KHCl2 (C2/c)

This crystal was derived from CsHI2 (C2/c) by replacing Cs by K, then replacing I by Cl.

We optimised the atoms and lattice with plane-wave r2SCAN in our DFT code, keeping the symmetry. We then ran the hybrid HSE06 (VASP) on the result. For comparison we relaxed it with PBEsol (our DFT code) and the machine-learned potential MACE-MPA-0.

Computing times, on virtual CPUs of a shared AMD EPYC server
Method | k-points | One run
r2SCAN (our DFT code) | 6×6×3 | 38 s on 1 CPU
PBEsol (our DFT code) | 6×6×3 | 22 s on 1 CPU
r2SCAN+D3(BJ)-ATM (our DFT code) | 6×6×3 | 23 s on 1 CPU
rMGGAC (VASP) | 6×6×3 | not given
DD-RSH-CAM (our DFT code) | 3×3×2 | 54 s on 1 CPU
HSE06 (VASP) | 3×3×2 | not given
HSE06+BSE (VASP) | 5×5×3 | not given
MACE-MPA-0 | n/a | under 1 s on 1 CPU
One run is the wall time to compute the 8-atom cell from scratch, at fixed geometry with those k-points, plus any analysis of its bands, orbitals and charges, which differs between methods. One run of DD-RSH-CAM (our DFT code) leaves out the run for its permittivity. The time of a method with +BSE in its name includes its semilocal bands and screening, but not the run whose gap it borrows.

A machine-learned potential finds that this structure, once disturbed, distorts and gains at least 6 meV per atom.

The crystal is monoclinic (C2/c). Its primitive cell in extended XYZ format, in Å:
8
Lattice="5.101 -2.6222 0.1574 5.101 2.6222 0.1574 -4.2506 0 7.8584" pbc="T T T"
H -2.125 0 3.929
H 0 0 0
Cl 5.777 -1.512 1.009
Cl 0.174 1.512 7.164
Cl 2.299 -1.512 3.235
Cl 3.652 1.512 4.938
K 0.425 1.311 4.008
K 2.551 -1.311 0.079

Property | r2SCAN | HSE06 | PBEsol | MACE-MPA-0
Band gap (eV) | 6.05 | 6.73 | 5.33 | n/a
Formation energy (eV/atom) | −1.398 | n/a | −1.298 | −1.361
Volume per atom (Å³) | 26.72 | n/a | 26.36 | 28.30
Bulk modulus (GPa) | n/a | n/a | 10 | 11
Harmonic-mean electron mass (m_e) | 0.473 | n/a | 0.464 | n/a
Mean electronic permittivity | 2.24 | n/a | 2.35 | n/a

In r2SCAN the gap is indirect; the valence edge is mainly Cl p; the conduction edge is mainly K s and Cl s. The hybrid DD-RSH-CAM in our DFT code disagrees on the band gap, giving 9.30 eV. Excitons were added by the Bethe-Salpeter equation (HSE06+BSE, in VASP), on PBEsol bands moved rigidly to the gap of HSE06. In tests, such excitons' binding energies lay up to 35% above those of published calculations. The ions are held still. In a polar crystal their screening weakens the real binding, at times severalfold if it is well under 1 eV. The equation's k-mesh and limited bands can put its refractive index 5% off, or 10% near the absorption edge. HSE06's gap is often 1 to 3 eV too narrow in a wide-gap crystal, and about 1 eV in a thin film, which puts the excitons too low by as much, and an index up to 15% too high. In HSE06+BSE, the lowest direct exciton's binding energy is 1.44 eV, the lowest bright exciton's energy is 5.65 eV and the mean refractive index at 589 nm is 1.70. The binding energy counts from the smallest direct gap, and that exciton is dark or weak.

At 0 K, r2SCAN finds a vibration that is very soft or unstable.